Relaxed structures from a DFT study of 2H-MoTe2 (P63/mmc) with P on 2.08% of the Te sites (5.4×10²⁰ cm⁻³); bulk layered crystal, periodic array of neutral dopants, at the undoped r2SCAN+rVV10 lattice

They can include metastable forms, forms that only their symmetry keeps from distorting, and reference structures, such as a clean host or a free molecule. Many lattices were held, and may come from another functional.

A doped cell (24 Mo, 1 P and 47 Te atoms, net moment 0.9 μB), relaxed in r2SCAN+rVV10 on the undoped crystal's lattice:
72
Lattice="0 12.2706 0 -10.6266 6.1353 0 0 0 14.1809" pbc="T T T"
Te -3.542 4.086 1.767
Te 0 4.091 1.764
Te -8.851 7.151 1.764
Te -5.314 7.154 1.767
Te -1.771 7.153 1.767
Te -7.085 10.221 1.768
Te -3.542 10.222 1.767
Te 0.001 10.222 1.767
Te -8.856 13.288 1.767
Te -5.313 13.289 1.767
Te -1.775 13.287 1.763
Te -7.085 16.357 1.767
Mo 0 2.041 3.552
Mo -5.313 5.108 3.565
Mo -1.769 5.107 3.566
Mo -7.087 8.175 3.567
Mo -3.542 8.177 3.564
Mo 0 8.177 3.565
Mo -8.858 11.242 3.567
Mo -5.314 11.244 3.565
Mo -1.77 11.247 3.565
Mo -7.085 14.311 3.564
Mo -3.54 14.311 3.566
Mo -8.855 17.382 3.567
Te -1.761 1.024 5.362
Te -3.541 4.085 5.36
Te 0 4.074 5.363
Te -8.866 7.16 5.363
Te -5.314 7.154 5.36
Te -1.771 7.152 5.36
Te -7.086 10.22 5.36
Te -3.541 10.223 5.359
Te 0 10.223 5.36
Te -8.856 13.287 5.36
Te -5.312 13.29 5.359
Te -7.085 16.357 5.36
Te -3.499 2.048 8.831
Te -8.873 5.147 8.831
Te -5.317 5.118 8.811
Te -1.749 5.079 8.831
Te -7.12 8.183 8.831
Te -3.539 8.181 8.818
Te -8.87 11.215 8.831
Te -5.303 11.254 8.811
Te -1.746 11.282 8.831
Te -10.623 14.308 8.811
Te -7.081 14.318 8.818
P -10.623 8.182 9.287
Mo -1.71 1.057 10.635
Mo -7.084 4.099 10.61
Mo -3.55 4.099 10.613
Mo -8.909 7.192 10.636
Mo -5.318 7.158 10.61
Mo -1.763 7.152 10.61
Mo -10.623 10.161 10.636
Mo -7.069 10.233 10.613
Mo -3.536 10.234 10.609
Mo -8.856 13.289 10.61
Mo -5.302 13.294 10.609
Mo -10.623 16.348 10.614
Te -3.539 2.055 12.412
Te -5.319 5.119 12.412
Te -1.775 5.111 12.412
Te -7.08 8.19 12.412
Te -3.539 8.182 12.399
Te -8.844 11.246 12.412
Te -1.761 11.245 12.412
Te -5.3 11.255 12.411
Te -10.623 14.306 12.412
Te -7.081 14.317 12.4
Te -8.859 17.38 12.412
Te -10.623 8.181 12.523
